Crystal record: ScZrCu2 (P4/mmm)

This crystal was built from ScTaCu2 (P4/mmm; itself made from CuZr by substitution) by replacing Ta by Zr.

Structure relaxed by r2SCAN in the program VASP. Relaxed separately: PBEsol (Quantum ESPRESSO), the machine-learned potential MACE-MPA-0 and RPBE (VASP).

Computing times, on virtual CPUs of a shared server
Method | k-points | One run
r2SCAN (VASP) | 12×12×6 | not given
PBEsol (Quantum ESPRESSO) | 12×12×6 | 3.9 min on 2 CPUs
RPBE (VASP) | 12×12×6 | not given
LAK (VASP) | 12×12×6 | not given
MACE-MPA-0 | n/a | under 1 s on 1 CPU
One run is the wall time to compute the 4-atom cell from scratch, at fixed geometry with those k-points, plus any analysis of its bands, orbitals and charges, which differs between methods.

The density of states is a broadened average over interpolated bands, and can be 20% or more from the value at the Fermi level itself. The Fermi velocity is from interpolated bands, which at times puts it 10 to 20% too low.

The crystal is tetragonal (P4/mmm). Its primitive cell in extended XYZ format, in Å:
4
Lattice="0 2.2805 -2.2805 0 2.2805 2.2805 6.6013 0 0" pbc="T T T"
Sc 3.301 2.281 0
Cu 4.945 0 0
Cu 1.656 0 0
Zr 0 2.281 0

At 0 K, MACE-MPA-0 finds it unstable, with imaginary vibration in a supercell of 16 atoms (down to 46i cm⁻¹).

Formation energy (eV/atom): r2SCAN gives −0.178, PBEsol gives −0.187, MACE-MPA-0 gives −0.187, RPBE gives −0.178
Volume per atom (Å³): r2SCAN gives 17.17, PBEsol gives 16.54, MACE-MPA-0 gives 17.38, RPBE gives 17.98
Bulk modulus (GPa): MACE-MPA-0 gives 92
Density of states at E_F (states/eV per atom): r2SCAN gives 1.02, PBEsol gives 1.09, RPBE gives 1.20
Mean Fermi velocity (10⁵ m/s): r2SCAN gives 2.9, PBEsol gives 2.8, RPBE gives 2.5

It has no band gap in r2SCAN, and the states at the Fermi level are mainly Zr d and Sc d.